Relaxed structures: CaNi2Si2

One point defect at a time was put into CaNi2Si2: Ca vacancy; Ni vacancy. The perfect cell has 25 atoms. Its lattice was held, and the atoms relaxed.

A neutral Ca vacancy in CaNi2Si2 (I4/mmm), 25-atom cell, relaxed in PBE (VASP):
{"group": "I4/m", "cell": {"a": 8.948, "c": 9.661}, "sites": [["Ca", "8h", 0.0999, 0.301, 0.5], ["Ni", "4d", 0, 0.5, 0.25], ["Ni", "16i", 0.1007, 0.7999, 0.2512], ["Si", "4e", 0, 0, 0.3697], ["Si", "16i", 0.0984, 0.2968, 0.1299]]}

A neutral Ni vacancy in CaNi2Si2 (I4/mmm), 25-atom cell, relaxed in PBE (VASP):
{"group": "I-4", "cell": {"a": 8.948, "c": 9.661}, "sites": [["Ca", "2d", 0, 0.5, 0.75], ["Ca", "8g", 0.1006, 0.8006, 0.2541], ["Ni", "2a", 0, 0, 0], ["Ni", "8g", 0.0992, 0.2979, 0.0013], ["Ni", "8g", 0.1072, 0.3063, 0.5012], ["Si", "4f", 0, 0.5, 0.1207], ["Si", "8g", 0.096, 0.8045, 0.6067], ["Si", "8g", 0.097, 0.804, 0.8741]]}
